Crystal record: Sr4PoS3 (Pm-3m)

Sr4PoS3 was built from SrPo (Fm-3m) by replacing 75% of the Po by S in an ordered pattern.

Method
We optimised the atoms and lattice with plane-wave r2SCAN, keeping the symmetry. For comparison we relaxed it with the hybrid HSE06 and PBEsol.

Computing times, on virtual CPUs of a shared AMD EPYC server
Method | k-points | One run
r2SCAN | 4×4×4 | 26 s on 1 CPU
PBEsol | 4×4×4 | 17 s on 1 CPU
RS-DDH | 2×2×2 | 47 s on 1 CPU
HSE06 | 3×3×3 | 40 s on 2 CPUs
One run is the wall time to compute the 8-atom cell from scratch, at fixed geometry with those k-points, plus any analysis of its bands, orbitals and charges, which differs between methods. One run of RS-DDH leaves out the run for its permittivity. Semilocal runs correct the energies, forces and stresses of HSE06 for a coarse k-mesh, and a single run's time leaves them out.

The formation energy's elemental references include the S8 molecule. Spin-orbit coupling splits the 6p bands of Po by 2 eV or more, so the gaps, masses and densities of states of a method without it are rough. The HSE06 k-mesh is coarse, which can put its gap about 0.05 eV off.

Structure
The crystal is cubic (Pm-3m). Its primitive cell in JSON:
{"lattice_angstrom": [[0.0, -6.2854, 0.0], [-6.2854, 0.0, 0.0], [0.0, 0.0, -6.2854]], "species": ["Sr", "Sr", "Sr", "Sr", "S", "S", "S", "Po"], "fractional": [[0.5, 0.5, 0.5], [0.5, 0.0, 0.0], [0.0, 0.5, 0.0], [0.0, 0.0, 0.5], [0.0, 0.0, 0.0], [0.0, 0.5, 0.5], [0.5, 0.0, 0.5], [0.5, 0.5, 0.0]]}

Stability
At 0 K, r2SCAN finds no imaginary vibration at the zone centre. Its r2SCAN energy of mixing from SrPo and SrS in the Fm-3m structure is +127 meV/atom.

Properties
Band gap (eV): r2SCAN gives 2.56, HSE06 gives 2.97, PBEsol gives 1.94
Formation energy (eV/atom): r2SCAN gives −2.183, HSE06 gives −2.054, PBEsol gives −1.904
Volume per atom (Å³): r2SCAN gives 31.04, HSE06 gives 30.92, PBEsol gives 29.88
Mean static permittivity: r2SCAN gives 14.7, PBEsol gives 16.2

In r2SCAN the gap is direct in this ordered cell; the valence edge is mainly Po p and S p; the conduction edge is mainly Sr d.